Mg4RhAg (P4/mmm)

This crystal was derived from Mg4PdAg (P4/mmm) by replacing Pd by Rh.

How was it computed?
We optimised the atoms and lattice with plane-wave r2SCAN in our DFT code, keeping the symmetry. For comparison we relaxed it with the hybrid HSE06 (our DFT code).

Computing times, on virtual CPUs of a shared AMD EPYC server
Method | k-points | One run
r2SCAN (our DFT code) | 11×11×3 | 36 s on 1 CPU
r2SCAN+SOC (VASP) | 11×11×3 | not given
HSE06 (our DFT code) | 9×9×3 | 37 s on 4 CPUs
One run is the wall time to compute the 6-atom cell from scratch, at fixed geometry with those k-points, plus any analysis of its bands, orbitals and charges, which differs between methods.

The plasma energy is the unscreened one, from the bands' slopes on the Fermi surface, which was sampled on a fine grid of its own, and not on the k-mesh. It is not the plasmon's energy, which is shifted by transitions between bands. Among metals that have been measured, Drude fits to optical data mostly come within 10% of such values for simple and noble metals. They are up to about 40% lower for transition metals and their compounds, and lower still for strongly correlated ones. The mean over directions is a root mean square. The resistivity is only the part that phonons cause in a perfect, ordered crystal, by the Boltzmann equation with harmonic phonons and no thermal expansion. In tests, half of 74 compounds measured 1.1 to 2 times r2SCAN's value, or 1.2 to 2.1 times PBEsol's, in part from their defects. A quarter measured more, carbides often several times as much, and a few about a third less than was computed. The mean over directions is the inverse of the mean conductivity, and is near a polycrystal's value. HSE06 tends to make a metal's bands too wide and its moments too large, so a GGA is often nearer to measurement.

What does the calculation predict?
Property | r2SCAN | HSE06
Formation energy (eV/atom) | −0.287 | −0.342
Volume per atom (Å³) | 17.96 | 18.15
Resistivity from phonons at 300 K (mean over directions), in μΩ cm | 5.99 | n/a
Drude plasma energy (mean over directions), in eV | 5.90 | n/a

It has no band gap in r2SCAN. It has none in HSE06 either. Local-orbital rev-vdW-DF2 in the program CP2K has no result, as its relaxation didn't settle in 14 steps.

What is known of its stability?
At 0 K, r2SCAN finds no imaginary vibration in a supercell of 192 atoms.

Where are the atoms?
The crystal is tetragonal (P4/mmm). Its primitive cell in JSON:
{"lattice_angstrom": [[3.2635, 0.0, 0.0], [0.0, 3.2635, 0.0], [0.0, 0.0, 10.1177]], "species": ["Mg", "Mg", "Mg", "Mg", "Rh", "Ag"], "fractional": [[0.0, 0.0, 0.3382], [0.0, 0.0, 0.6618], [0.5, 0.5, 0.1373], [0.5, 0.5, 0.8627], [0.0, 0.0, 0.0], [0.5, 0.5, 0.5]]}